Relaxed structures: CaFeSi2O6

In CaFeSi2O6, the spins of the Fe atoms were started parallel, alternating in sign from one plane of Fe to the next, or absent. The atoms, the lattice and the sizes of the moments relaxed in each state.

CaFeSi2O6 (C2/c), spins ferromagnetic, relaxed in r2SCAN (VASP) (doubtful: the run may have ended in a false, metastable or unconverged electronic or spin state):
{"group": "C2/c", "cell": {"a": 9.941, "b": 8.874, "c": 5.202, "beta": 103.88}, "sites": [["Ca", "4e", 0, 0.3029, 0.75], ["Fe", "4e", 0, 0.0831, 0.25], ["O", "8f", 0.1228, 0.093, 0.6556], ["O", "8f", 0.1355, 0.2485, 0.1742], ["O", "8f", 0.1491, 0.4787, 0.5095], ["Si", "8f", 0.2109, 0.4044, 0.2663]]}

CaFeSi2O6 (C2/c), spins alternating (001) planes, relaxed in r2SCAN (VASP):
{"group": "C2/c", "cell": {"a": 9.843, "b": 9.014, "c": 5.244, "beta": 104.4}, "sites": [["Ca", "4e", 0, 0.3, 0.75], ["Fe", "4e", 0, 0.0911, 0.25], ["O", "8f", 0.1198, 0.0905, 0.6535], ["O", "8f", 0.1361, 0.2529, 0.1776], ["O", "8f", 0.1496, 0.4798, 0.509], ["Si", "8f", 0.2118, 0.4072, 0.2681]]}

CaFeSi2O6 (C2/c), no spin, relaxed in r2SCAN (VASP):
{"group": "C2/c", "cell": {"a": 9.691, "b": 8.797, "c": 5.208, "beta": 106.14}, "sites": [["Ca", "4e", 0, 0.2935, 0.25], ["Fe", "4e", 0, 0.0889, 0.75], ["O", "8f", 0.1148, 0.0818, 0.1389], ["O", "8f", 0.1412, 0.2453, 0.687], ["O", "8f", 0.1464, 0.4816, 0.0103], ["Si", "8f", 0.2123, 0.4068, 0.7775]]}
